Ca4VO6 (R-3c)

The starting structure is that of Ca4PdO6 (R-3c), with Pd replaced by V.

VASP relaxed the atoms and the lattice in PBE+U, with PBE PAW potentials (O, Ca_pv, V_pv), a 520 eV cutoff, Gaussian smearing of 0.05 eV, U = 3.25 eV on V d and 4×4×4 k-points along the computed cell's own vectors. r2SCAN was run once at that geometry, with no U, from the same starting spins. The spins are collinear and spin–orbit coupling is left out, so no moment has an orbital part. An atom's moment is the part within a sphere round it, so the atoms' moments needn't add up to the cell's. In a test, such moments on V to Ni lay typically 0.2 to 0.4 μB from measured ordered moments. In a test, a search of spin orders like the one below ended with antiparallel spins for three in four known antiferromagnets, and with parallel ones for seven in eight ferromagnets.

Computing times, on virtual CPUs of a shared server
Method | k-points | Work | Runs | Total CPU time
PBE+U (VASP) | 4×4×4 | 1 cell of 22 atoms, relaxed | 5 | 62 min
r2SCAN (VASP) | 4×4×4 | 1 cell of 22 atoms, fixed geometry | 1 | 35 min
A total includes any relaxation, mostly from another method's geometry, and further runs for band edges, spin states, other properties or references, whose cells and meshes can differ.

The PBE+U formation energy is against the pure elements, each relaxed by the same method but with no U on V. It includes the fitted corrections of Wang et al. (2021) that the Materials Project uses: −0.687 eV for each O and −1.700 eV for each V. In a test on known compounds, such values lay typically 0.05 eV per atom from measured enthalpies, and over 0.18 in one case of ten. It doesn't show whether the crystal is stable against other compounds.

The crystal is trigonal (R-3c). Its 22-atom cell in POSCAR format:
Ca4VO6
1.0
4.685 2.7049 3.7152
-4.685 2.7049 3.7152
0 -5.4098 3.7152
O Ca V
12 8 2
Direct
0.7887 0.4455 0.5706
0.5706 0.7887 0.4455
0.4455 0.5706 0.7887
0.0545 0.7113 0.9294
0.9294 0.0545 0.7113
0.7113 0.9294 0.0545
0.2113 0.5545 0.4294
0.4294 0.2113 0.5545
0.5545 0.4294 0.2113
0.9455 0.2887 0.0706
0.2887 0.0706 0.9455
0.0706 0.9455 0.2887
0.25 0.25 0.25
0.75 0.75 0.75
0.1083 0.3917 0.75
0.75 0.1083 0.3917
0.3917 0.75 0.1083
0.8917 0.6083 0.25
0.25 0.8917 0.6083
0.6083 0.25 0.8917
0 0 0
0.5 0.5 0.5

Spin moments in μB, in the same order of atoms:
PBE+U: 0.01 0.01 0.01 −0.01 −0.01 −0.01 0.01 0.01 0.01 −0.01 −0.01 −0.01 0.00 0.00 0.00 0.00 0.00 0.00 0.00 0.00 0.96 −0.96
r2SCAN: 0.01 0.01 0.01 −0.01 −0.01 −0.01 0.01 0.01 0.01 −0.01 −0.01 −0.01 0.00 0.00 0.00 0.00 0.00 0.00 0.00 0.00 0.92 −0.92

Property | Method and value
Net spin moment of the 22-atom cell | PBE+U gives 0.00 μB, r2SCAN gives 0.00 μB
Formation energy | PBE+U gives −3.115 eV/atom
Volume | PBE+U gives 12.84 Å³ per atom

In PBE+U the state given has antiparallel spins that cancel, and a gap at the computed k-points. Its spins started with sizes of 3 μB on V. The crystal was first relaxed from a start with parallel spins, and one other pattern of signs was then tried at that geometry. That lay 4 meV per atom of V below the first state, so it was relaxed in its turn and is the one given. The first had parallel spins, with a net moment of 2.00 μB for this cell. So small a difference leaves the true order open. The relaxation kept the symmetry of the atoms and their starting spins. Any distortions of under 0.02 Å were then averaged out.